Relaxed structures: Cs2Al2P2O9

One point defect at a time was put into Cs2Al2P2O9: O vacancy (site 4 of 5); Al vacancy; P vacancy. The perfect cell has 45 atoms. Its lattice was held, and the atoms relaxed.

Cs2Al2P2O9 (P-1), relaxed in r2SCAN:
{"group": "P-1", "cell": {"a": 4.928, "b": 7.159, "c": 8.062, "alpha": 96.48, "beta": 106.91, "gamma": 108.85}, "sites": [["Al", "2i", 0.1519, 0.2362, 0.969], ["Cs", "2i", 0.2292, 0.7988, 0.651], ["O", "1a", 0, 0, 0], ["O", "2i", 0.0901, 0.6965, 0.2005], ["O", "2i", 0.2794, 0.4144, 0.1728], ["O", "2i", 0.3989, 0.2637, 0.5873], ["O", "2i", 0.4808, 0.2614, 0.9131], ["P", "2i", 0.3842, 0.6489, 0.2258]]}

Cs2Al2P2O9 (P-1), relaxed in PBEsol:
{"group": "P-1", "cell": {"a": 4.926, "b": 7.16, "c": 8.03, "alpha": 96.7, "beta": 106.95, "gamma": 108.81}, "sites": [["Al", "2i", 0.155, 0.2373, 0.9708], ["Cs", "2i", 0.2249, 0.8014, 0.6495], ["O", "1a", 0, 0, 0], ["O", "2i", 0.084, 0.6935, 0.2005], ["O", "2i", 0.2867, 0.4155, 0.1779], ["O", "2i", 0.3976, 0.2552, 0.5839], ["O", "2i", 0.4847, 0.2599, 0.9145], ["P", "2i", 0.3843, 0.6511, 0.2274]]}

A neutral O vacancy (site 4 of 5) in Cs2Al2P2O9 (P-1), 45-atom cell, relaxed in r2SCAN:
44
Lattice="0.274 4.9852 7.5284 7.2215 -6.7958 -0.0156 7.5615 6.7546 0.0343" pbc="T T T"
O 4.937 -0.007 0.051
O 7.553 6.762 0.069
Al 4.65 -1.664 0.251
Al 9.588 -1.677 0.255
Al 7.305 5.094 0.271
O 7.896 -1.97 0.673
O 2.959 -1.918 0.684
O 5.6 4.842 0.68
O 9.807 2.483 1.246
O 7.256 -4.312 1.34
O 4.934 2.499 1.301
O 5.604 -2.448 1.506
O 10.541 -2.405 1.541
O 8.237 4.397 1.598
P 7.102 -2.81 1.716
P 4.818 3.991 1.722
P 9.723 3.957 1.728
Cs 2.592 0.72 2.612
Cs 7.435 0.726 2.605
Cs 12.266 0.74 2.584
O 7.516 -2.538 3.123
O 10.191 4.126 3.135
O 5.263 4.234 3.125
O 4.938 0.742 4.414
O 9.801 0.725 4.44
Cs 2.692 4.244 4.928
Cs 7.65 4.155 4.95
Cs 12.559 4.233 4.966
P 7.898 7.764 5.699
P 5.318 0.992 5.836
P 10.253 0.958 5.842
O 9.426 7.315 5.899
O 4.524 7.348 6.019
O 6.812 0.622 6.069
O 5.166 2.488 6.237
O 10.141 2.451 6.261
O 7.885 9.25 6.282
O 9.463 0.113 6.885
O 7.176 6.902 6.851
O 12.056 6.892 6.875
Al 10.336 6.624 7.234
Al 7.773 -0.154 7.318
Al 5.504 6.629 7.301
O 10.115 4.963 7.529

A neutral O vacancy (site 4 of 5) in Cs2Al2P2O9 (P-1), 45-atom cell, relaxed in PBEsol:
44
Lattice="0.2772 4.9747 7.4813 7.2169 -6.7963 -0.0025 7.5598 6.7583 0.0254" pbc="T T T"
O 4.938 -0.006 0.068
O 7.543 6.767 0.061
Al 4.64 -1.67 0.245
Al 9.574 -1.683 0.243
Al 7.293 5.092 0.25
O 7.871 -1.959 0.662
O 2.938 -1.906 0.676
O 5.577 4.853 0.656
O 4.959 2.495 1.339
O 9.82 2.479 1.271
O 7.282 -4.318 1.383
O 5.578 -2.481 1.502
O 10.512 -2.43 1.539
O 8.21 4.383 1.589
P 7.091 -2.802 1.726
P 4.808 4.004 1.721
P 9.71 3.969 1.729
Cs 2.638 0.694 2.597
Cs 7.463 0.699 2.601
Cs 12.268 0.712 2.554
O 7.492 -2.487 3.136
O 10.169 4.172 3.143
O 5.241 4.293 3.129
O 4.964 0.694 4.366
O 9.83 0.662 4.39
Cs 2.665 4.247 4.885
Cs 7.623 4.176 4.911
Cs 12.535 4.242 4.932
P 7.9 7.742 5.642
P 10.264 0.935 5.8
P 5.327 0.977 5.794
O 9.444 7.32 5.844
O 6.833 0.639 6.044
O 4.554 7.362 5.985
O 10.114 2.443 6.186
O 5.145 2.486 6.165
O 7.866 9.249 6.197
O 7.202 6.882 6.823
O 12.07 6.876 6.839
O 9.482 0.086 6.858
Al 10.338 6.621 7.194
Al 7.782 -0.16 7.297
Al 5.52 6.624 7.274
O 10.118 4.953 7.484

A neutral Al vacancy in Cs2Al2P2O9 (P-1), 45-atom cell, spin-polarized, relaxed in r2SCAN:
44
Lattice="0.274 4.9852 7.5284 7.2215 -6.7958 -0.0156 7.5615 6.7546 0.0343" pbc="T T T"
O 7.631 6.705 0.128
Al 9.486 -1.624 0.179
Al 4.643 -1.9 0.297
O 4.809 -0.147 0.274
Al 7.272 5.052 0.306
O 2.944 -2.032 0.694
O 7.807 -1.892 0.668
O 5.56 4.884 0.717
O 7.508 -4.307 1.317
O 9.841 2.382 1.291
O 5.613 -2.707 1.507
O 10.458 -2.313 1.459
O 8.205 4.258 1.573
P 7.156 -2.848 1.717
P 9.696 3.857 1.756
P 4.719 4.195 1.821
O 4.957 2.7 1.91
Cs 7.199 0.835 2.251
Cs 2.686 0.708 2.603
Cs 12.489 0.928 2.566
O 7.527 -2.532 3.12
O 10.142 4.074 3.159
O 5.049 4.773 3.187
O 9.648 0.748 4.322
O 7.644 7.524 4.433
O 5.008 0.617 4.452
Cs 7.5 4.358 4.912
Cs 2.645 4.157 4.988
Cs 12.546 4.152 4.966
O 11.641 0.641 5.475
P 10.168 0.968 5.739
P 5.396 0.909 5.858
P 8.053 7.748 5.87
O 9.623 7.6 5.972
O 6.886 0.562 6.113
O 5.227 2.421 6.227
O 9.977 2.408 6.229
O 7.765 9.229 6.289
O 9.532 0.001 6.752
O 7.419 6.771 6.837
O 12.137 6.853 6.94
Al 10.394 6.632 7.226
Al 7.869 -0.222 7.33
O 10.071 4.97 7.304

A neutral Al vacancy in Cs2Al2P2O9 (P-1), 45-atom cell, spin-polarized, relaxed in PBEsol:
44
Lattice="0.2772 4.9747 7.4813 7.2169 -6.7963 -0.0025 7.5598 6.7583 0.0254" pbc="T T T"
O 7.661 6.703 0.096
Al 9.458 -1.63 0.188
Al 4.659 -1.922 0.313
Al 7.268 5.055 0.282
O 4.817 -0.177 0.387
O 2.935 -2.042 0.668
O 7.775 -1.888 0.7
O 5.551 4.918 0.705
O 7.563 -4.331 1.348
O 9.866 2.381 1.342
O 5.596 -2.8 1.517
O 10.441 -2.347 1.455
O 8.187 4.239 1.552
P 7.148 -2.877 1.746
P 9.691 3.875 1.758
P 4.72 4.207 1.819
O 4.999 2.716 1.927
Cs 7.175 0.822 2.208
Cs 2.767 0.716 2.535
Cs 12.535 0.915 2.554
O 7.493 -2.549 3.162
O 10.125 4.156 3.162
O 5.024 4.82 3.186
O 9.563 0.754 4.256
O 5.016 0.571 4.415
O 7.686 7.464 4.368
Cs 12.504 4.152 4.937
Cs 7.49 4.355 4.863
Cs 2.629 4.185 4.959
O 11.637 0.733 5.383
P 10.15 0.987 5.651
P 5.404 0.89 5.824
P 8.061 7.732 5.815
O 9.631 7.609 5.964
O 6.903 0.564 6.085
O 5.221 2.415 6.17
O 9.907 2.43 6.159
O 7.732 9.218 6.204
O 9.564 -0.009 6.689
O 7.411 6.745 6.782
O 12.149 6.834 6.912
Al 10.404 6.626 7.216
Al 7.903 -0.23 7.288
O 10.053 4.964 7.289

A neutral P vacancy in Cs2Al2P2O9 (P-1), 45-atom cell, spin-polarized, relaxed in r2SCAN:
44
Lattice="0.274 4.9852 7.5284 7.2215 -6.7958 -0.0156 7.5615 6.7546 0.0343" pbc="T T T"
O 4.944 -0.006 0.02
Al 9.582 -1.73 0.154
O 0.066 0.073 0.177
O 7.862 -2.27 0.332
Al 7.293 5.166 0.328
Al 4.729 -1.638 0.513
O 5.581 4.902 0.695
O 2.965 -1.916 0.756
O 4.892 2.542 1.25
O 9.853 2.46 1.326
O 7.335 -4.275 1.375
O 10.499 -2.372 1.501
O 7.509 -2.89 1.559
O 8.213 4.326 1.562
P 4.774 4.026 1.7
P 9.71 3.946 1.773
O 5.441 -2.106 2.039
Cs 7.31 0.569 2.602
Cs 12.407 0.857 2.613
Cs 2.535 0.696 2.662
O 5.197 4.234 3.114
O 10.091 4.151 3.201
O 9.805 0.692 4.368
O 4.848 0.984 4.535
O 7.54 7.639 4.455
Cs 7.561 4.215 4.933
Cs 12.517 4.236 4.918
Cs 2.981 4.123 5.129
P 10.292 0.942 5.753
O 4.553 7.291 5.929
P 7.959 7.845 5.871
O 6.788 0.46 6.014
P 5.323 0.983 5.951
O 9.451 7.45 6.064
O 10.25 2.446 6.159
O 7.832 9.341 6.296
O 5.317 2.397 6.576
O 9.504 0.131 6.824
O 12.049 6.787 6.899
O 7.161 6.974 6.885
Al 7.831 -0.101 7.307
Al 5.474 6.635 7.282
Al 10.342 6.595 7.321
O 9.953 4.942 7.485

A neutral P vacancy in Cs2Al2P2O9 (P-1), 45-atom cell, spin-polarized, relaxed in PBEsol:
44
Lattice="0.2772 4.9747 7.4813 7.2169 -6.7963 -0.0025 7.5598 6.7583 0.0254" pbc="T T T"
Al 9.578 -1.728 0.142
O 0.085 0.06 0.175
O 7.877 -2.387 0.29
Al 7.286 5.153 0.282
Al 4.751 -1.598 0.576
O 5.566 4.905 0.666
O 2.971 -1.891 0.781
O 4.898 2.531 1.271
O 7.277 -4.293 1.384
O 9.914 2.464 1.377
O 7.502 -2.929 1.528
O 10.48 -2.382 1.498
O 8.195 4.281 1.507
P 4.769 4.029 1.691
P 9.703 3.963 1.78
O 5.553 -1.891 2.083
Cs 7.281 0.585 2.626
Cs 12.41 0.72 2.624
Cs 2.558 0.67 2.668
O 5.187 4.274 3.111
O 10.022 4.218 3.225
O 9.806 0.654 4.31
O 7.576 7.551 4.388
O 4.815 1.037 4.525
Cs 12.484 4.267 4.808
Cs 7.529 4.231 4.909
Cs 3.05 4.091 5.183
P 10.287 0.945 5.696
P 7.964 7.824 5.811
O 6.786 0.414 5.941
P 5.318 0.967 5.938
O 4.573 7.344 5.866
O 9.47 7.475 6.049
O 10.21 2.467 6.072
O 7.797 9.342 6.178
O 5.355 2.357 6.624
O 9.521 0.126 6.792
O 7.167 6.964 6.846
O 12.053 6.733 6.857
Al 7.835 -0.125 7.244
Al 5.466 6.643 7.224
Al 10.341 6.591 7.308
O 5.165 4.981 7.418
O 9.899 4.942 7.473
